Relaxed structures: YPtSi

In YPtSi, one Y atom in 8 was replaced by Zr, Lu or Hf. All runs used one cell of 24 atoms, in which the atoms and the lattice relaxed.

YPtSi (Pnma), relaxed in r2SCAN:
{"group": "Pnma", "cell": {"a": 7.022, "b": 4.275, "c": 7.443}, "sites": [["Pt", "4c", 0.1993, 0.25, 0.4154], ["Si", "4c", 0.1868, 0.75, 0.5878], ["Y", "4c", 0.0029, 0.75, 0.2014]]}

YPtSi (Pnma), relaxed in PBEsol:
{"group": "Pnma", "cell": {"a": 6.933, "b": 4.252, "c": 7.4}, "sites": [["Pt", "4c", 0.1981, 0.25, 0.4144], ["Si", "4c", 0.1858, 0.75, 0.5878], ["Y", "4c", 0.0028, 0.75, 0.1994]]}

YPtSi (Pnma), relaxed in HSE06:
{"group": "Pnma", "cell": {"a": 6.986, "b": 4.274, "c": 7.434}, "sites": [["Pt", "4c", 0.199, 0.25, 0.4157], ["Si", "4c", 0.1863, 0.75, 0.5874], ["Y", "4c", 0.0026, 0.75, 0.202]]}

Zr substituting for Y in YPtSi (Pnma), 1 in 8, relaxed in r2SCAN:
24
Lattice="-6.978 4.2632 -0.0029 6.978 4.2632 0.0029 -0.0031 4.2632 -7.4123" pbc="T T T"
Si -2.2 5.329 -6.766
Pt 2.107 5.329 -6.815
Si -2.158 9.592 -6.775
Pt 2.087 9.592 -6.791
Y -0.019 7.444 -5.913
Y -0.019 11.74 -5.913
Y 3.47 7.447 -5.189
Y -3.508 7.474 -5.192
Si 1.258 9.592 -4.356
Pt -1.417 5.329 -4.315
Si 1.413 5.329 -4.337
Pt -1.45 9.592 -4.296
Pt 1.406 3.209 -3.069
Pt 1.406 7.449 -3.069
Si -1.323 3.184 -3.044
Si -1.323 7.474 -3.044
Y -3.482 5.329 -2.226
Zr 3.513 5.329 -2.192
Y 0.025 1.066 -1.489
Y 0.012 5.329 -1.506
Si 2.215 3.233 -0.678
Si 2.215 7.425 -0.678
Pt -2.132 3.174 -0.647
Pt -2.132 7.484 -0.647

Zr substituting for Y in YPtSi (Pnma), 1 in 8, relaxed in PBEsol:
24
Lattice="-6.888 4.2417 -0.004 6.888 4.2417 0.004 -0.0042 4.2417 -7.373" pbc="T T T"
Pt 2.089 5.302 -6.773
Si -2.182 5.302 -6.732
Si -2.139 9.544 -6.737
Pt 2.065 9.544 -6.746
Y -0.017 7.409 -5.896
Y -0.017 11.679 -5.896
Y -3.462 7.433 -5.153
Y 3.426 7.413 -5.149
Pt -1.376 5.302 -4.301
Si 1.376 5.302 -4.316
Pt -1.426 9.544 -4.284
Si 1.232 9.544 -4.33
Si -1.3 3.167 -3.029
Pt 1.38 3.191 -3.049
Si -1.3 7.438 -3.029
Pt 1.38 7.413 -3.049
Y -3.437 5.302 -2.228
Zr 3.457 5.302 -2.196
Y 0.018 1.06 -1.468
Y 0.011 5.302 -1.484
Si 2.187 3.215 -0.671
Si 2.187 7.39 -0.671
Pt -2.102 3.163 -0.645
Pt -2.102 7.442 -0.645

Zr substituting for Y in YPtSi (Pnma), 1 in 8, relaxed in HSE06:
24
Lattice="-6.9406 4.2585 -0.003 6.9406 4.2585 0.003 -0.0032 4.2585 -7.4074" pbc="T T T"
Si -2.189 5.323 -6.763
Pt 2.101 5.323 -6.81
Si -2.156 9.582 -6.772
Pt 2.079 9.582 -6.791
Y -0.019 7.442 -5.908
Y -0.019 11.721 -5.908
Y 3.452 7.445 -5.188
Y -3.489 7.46 -5.191
Pt -1.395 5.323 -4.312
Si 1.393 5.323 -4.337
Pt -1.445 9.582 -4.289
Si 1.246 9.582 -4.348
Pt 1.399 3.211 -3.068
Pt 1.399 7.435 -3.068
Si -1.312 3.182 -3.045
Si -1.312 7.465 -3.045
Y -3.465 5.323 -2.221
Zr 3.497 5.323 -2.181
Y 0.024 1.065 -1.494
Y 0.01 5.323 -1.508
Si 2.203 3.228 -0.675
Si 2.203 7.418 -0.675
Pt -2.122 3.17 -0.647
Pt -2.122 7.476 -0.647

Lu substituting for Y in YPtSi (Pnma), 1 in 8, relaxed in r2SCAN:
24
Lattice="-7.0018 4.2689 -0.0018 7.0018 4.2689 0.0018 -0.0019 4.2689 -7.4306" pbc="T T T"
Si -2.201 5.336 -6.778
Pt 2.104 5.336 -6.806
Si -2.185 9.605 -6.786
Pt 2.107 9.605 -6.807
Y -0.022 7.471 -5.935
Y -0.022 11.739 -5.935
Y -3.522 7.481 -5.206
Y 3.48 7.46 -5.204
Si 1.326 5.336 -4.361
Si 1.302 9.605 -4.368
Pt -1.396 5.336 -4.34
Pt -1.42 9.605 -4.324
Si -1.317 3.197 -3.059
Pt 1.408 3.21 -3.082
Si -1.317 7.475 -3.059
Pt 1.408 7.462 -3.082
Y -3.485 5.336 -2.224
Lu 3.525 5.336 -2.206
Y 0.018 1.067 -1.498
Y 0.025 5.336 -1.5
Si 2.204 3.212 -0.662
Si 2.204 7.46 -0.662
Pt -2.123 3.187 -0.642
Pt -2.123 7.485 -0.642

Lu substituting for Y in YPtSi (Pnma), 1 in 8, relaxed in PBEsol:
24
Lattice="-6.9147 4.2456 -0.0012 6.9147 4.2456 0.0012 -0.0013 4.2456 -7.3922" pbc="T T T"
Pt 2.087 5.307 -6.763
Pt 2.088 9.553 -6.763
Si -2.178 5.307 -6.742
Si -2.165 9.553 -6.75
Y -0.02 7.432 -5.919
Y -0.02 11.674 -5.919
Y -3.477 7.439 -5.166
Y 3.438 7.42 -5.164
Pt -1.368 5.307 -4.325
Si 1.3 5.307 -4.341
Pt -1.395 9.553 -4.311
Si 1.279 9.553 -4.344
Pt 1.381 3.192 -3.06
Pt 1.381 7.422 -3.06
Si -1.29 3.18 -3.044
Si -1.29 7.434 -3.044
Y -3.441 5.307 -2.225
Lu 3.479 5.307 -2.211
Y 0.016 1.061 -1.476
Y 0.023 5.307 -1.478
Si 2.179 3.193 -0.657
Si 2.179 7.421 -0.657
Pt -2.101 3.171 -0.644
Pt -2.101 7.443 -0.644

Lu substituting for Y in YPtSi (Pnma), 1 in 8, relaxed in HSE06:
24
Lattice="-6.9692 4.2689 -0.0015 6.9692 4.2689 0.0015 -0.0016 4.2689 -7.4262" pbc="T T T"
Si -2.191 5.336 -6.777
Pt 2.098 5.336 -6.803
Si -2.183 9.605 -6.783
Pt 2.1 9.605 -6.805
Y -0.02 7.471 -5.927
Y -0.02 11.739 -5.927
Y -3.504 7.479 -5.208
Y 3.466 7.463 -5.207
Si 1.31 5.336 -4.358
Si 1.294 9.605 -4.361
Pt -1.387 5.336 -4.336
Pt -1.404 9.605 -4.324
Si -1.304 3.199 -3.062
Pt 1.396 3.209 -3.083
Si -1.304 7.474 -3.062
Pt 1.396 7.463 -3.083
Y -3.47 5.336 -2.217
Lu 3.506 5.336 -2.205
Y 0.016 1.067 -1.501
Y 0.022 5.336 -1.503
Si 2.192 3.209 -0.656
Si 2.192 7.463 -0.656
Pt -2.111 3.19 -0.636
Pt -2.111 7.482 -0.636

Hf substituting for Y in YPtSi (Pnma), 1 in 8, relaxed in r2SCAN:
24
Lattice="-6.9688 4.2606 -0.0025 6.9688 4.2606 0.0025 -0.0027 4.2606 -7.4084" pbc="T T T"
Si -2.19 5.326 -6.753
Pt 2.103 5.326 -6.809
Si -2.15 9.586 -6.776
Pt 2.088 9.586 -6.792
Y -0.021 7.448 -5.913
Y -0.021 11.724 -5.913
Y 3.465 7.438 -5.186
Y -3.504 7.474 -5.188
Si 1.258 9.586 -4.351
Pt -1.407 5.326 -4.313
Si 1.398 5.326 -4.337
Pt -1.471 9.586 -4.27
Pt 1.42 3.218 -3.066
Pt 1.42 7.434 -3.066
Si -1.317 3.186 -3.043
Si -1.317 7.466 -3.043
Y -3.477 5.326 -2.224
Hf 3.516 5.326 -2.183
Y 0.027 1.065 -1.492
Y 0.014 5.326 -1.503
Pt -2.145 3.154 -0.661
Si 2.212 3.231 -0.679
Si 2.212 7.421 -0.679
Pt -2.145 7.498 -0.661

Hf substituting for Y in YPtSi (Pnma), 1 in 8, relaxed in PBEsol:
24
Lattice="-6.881 4.2394 -0.0029 6.881 4.2394 0.0029 -0.003 4.2394 -7.3699" pbc="T T T"
Pt 2.086 5.299 -6.768
Si -2.172 5.299 -6.72
Si -2.134 9.539 -6.738
Pt 2.067 9.539 -6.747
Y -0.018 7.413 -5.896
Y -0.018 11.664 -5.896
Y -3.458 7.432 -5.15
Y 3.423 7.405 -5.147
Pt -1.369 5.299 -4.298
Si 1.365 5.299 -4.319
Pt -1.445 9.539 -4.262
Si 1.232 9.539 -4.325
Si -1.292 3.169 -3.029
Pt 1.394 3.2 -3.047
Si -1.292 7.429 -3.029
Pt 1.394 7.399 -3.047
Y -3.433 5.299 -2.226
Hf 3.462 5.299 -2.192
Y 0.02 1.06 -1.47
Y 0.012 5.299 -1.481
Pt -2.113 3.145 -0.657
Si 2.183 3.212 -0.671
Si 2.183 7.387 -0.671
Pt -2.113 7.453 -0.657

Hf substituting for Y in YPtSi (Pnma), 1 in 8, relaxed in HSE06:
24
Lattice="-6.9338 4.2564 -0.0029 6.9338 4.2564 0.0029 -0.0031 4.2564 -7.4064" pbc="T T T"
Si -2.178 5.321 -6.753
Pt 2.098 5.321 -6.806
Si -2.153 9.577 -6.773
Pt 2.081 9.577 -6.794
Y -0.02 7.445 -5.908
Y -0.02 11.709 -5.908
Y 3.448 7.437 -5.187
Y -3.486 7.46 -5.19
Pt -1.389 5.321 -4.311
Si 1.378 5.321 -4.34
Pt -1.459 9.577 -4.271
Si 1.248 9.577 -4.345
Pt 1.412 3.219 -3.066
Pt 1.412 7.422 -3.066
Si -1.307 3.184 -3.046
Si -1.307 7.457 -3.046
Y -3.461 5.321 -2.22
Hf 3.5 5.321 -2.178
Y 0.026 1.064 -1.498
Y 0.011 5.321 -1.505
Pt -2.133 3.153 -0.657
Si 2.198 3.224 -0.675
Si 2.198 7.417 -0.675
Pt -2.133 7.488 -0.657
